Crystal record: ZrHfSi2 (Pmmn)

ZrHfSi2 was derived from ZrTiSi2 (Pmm2; itself made from TiSi by substitution) by replacing Ti by Hf.

Structure relaxed by PBE in the program Quantum ESPRESSO. Relaxed separately: the machine-learned potential PET-OMAD-S and LDA (VASP).

Computing times, on virtual CPUs of a shared server
Method | k-points | One run
PBE (Quantum ESPRESSO) | 11×5×8 | 2.3 min on 8 CPUs
LDA (VASP) | 11×5×8 | not given
r2SCAN (VASP) | 11×5×8 | not given
PET-OMAD-S | n/a | under 1 s on 1 CPU
One run is the wall time to compute the 8-atom cell from scratch, at fixed geometry with those k-points, plus any analysis of its bands, orbitals and charges, which differs between methods.

A machine-learned potential finds that this structure, once disturbed, distorts and gains at least 363 meV per atom. The density of states is a broadened average over interpolated bands, and can be 20% or more from the value at the Fermi level itself.

The crystal is orthorhombic, Pmmn (No. 59, origin choice 1), with a = 3.909 Å, b = 7.541 Å, c = 4.905 Å. Its sites are Si 4e (0, 0.251, 0.265); Hf 2a (0, 0, 0.711); Zr 2b (1/2, 0, 0.207).

Formation energy (eV/atom): PBE gives −0.511, PET-OMAD-S gives −0.590, LDA gives −0.593
Volume per atom (Å³): PBE gives 18.07, PET-OMAD-S gives 17.45, LDA gives 17.10
Density of states at E_F (states/eV per atom): PBE gives 0.42, LDA gives 0.40

It has no band gap in PBE, and the states at the Fermi level are mainly Zr d and Hf d.

At 0 K, PET-OMAD-S finds it unstable, with imaginary vibration at the zone centre (down to 112i cm⁻¹).